Computed properties of Ga3Sn5 (Pmmm)

This crystal was modelled from In3Sn5 (Pmmm) by replacing In by Ga.

Method
VASP relaxed the cell in r2SCAN, with PBE PAW potentials (Ga_d, Sn_d), a 450 eV cutoff, Gaussian smearing of 0.1 eV. A copy was also relaxed with PBEsol (VASP).

Computing times, on virtual CPUs of a shared Intel Xeon server
Method | k-points | One run
r2SCAN (VASP) | 8×8×4 | not given
r2SCAN (GPAW) | 8×8×4 | 5.4 min on 8 CPUs
PBEsol (VASP) | 8×8×4 | not given
MS-PBEl (VASP) | 8×8×4 | not given
r2SCAN+rVV10 (VASP) | 8×8×4 | not given
One run is the wall time to compute the 8-atom cell from scratch, at fixed geometry with those k-points, plus any analysis of its bands, orbitals and charges, which differs between methods.

The cell's proportions changed by 28% as it relaxed. The density of states is a broadened average over interpolated bands, and can be 20% or more from the value at the Fermi level itself.

Structure
The crystal is orthorhombic (Pmmm). Its primitive cell in POSCAR format:
Ga3Sn5
1.0
3.9492 0 0
0 4.9405 0
0 0 9.8184
Ga Sn
3 5
Direct
0 0 0
0 0.5 0.247
0 0.5 0.753
0 0 0.5
0.5 0.5 0
0.5 0.5 0.5
0.5 0 0.2323
0.5 0 0.7677

Properties
Property | Method and value
Formation energy (eV/atom) | r2SCAN gives 0.222, PBEsol gives 0.020
Volume per atom (Å³) | r2SCAN gives 23.95, PBEsol gives 23.28
Density of states at E_F (states/eV per atom) | r2SCAN gives 0.42, PBEsol gives 0.43

It has no band gap in r2SCAN. With 10×10×5 k-points in place of 8×8×4, r2SCAN gives a density of states at E_F of 0.50 states/eV per atom. The machine-learned potential PET-OMAD-S has no result, as it relaxes the parent to another structure.

Stability
In r2SCAN it is unstable against its elements.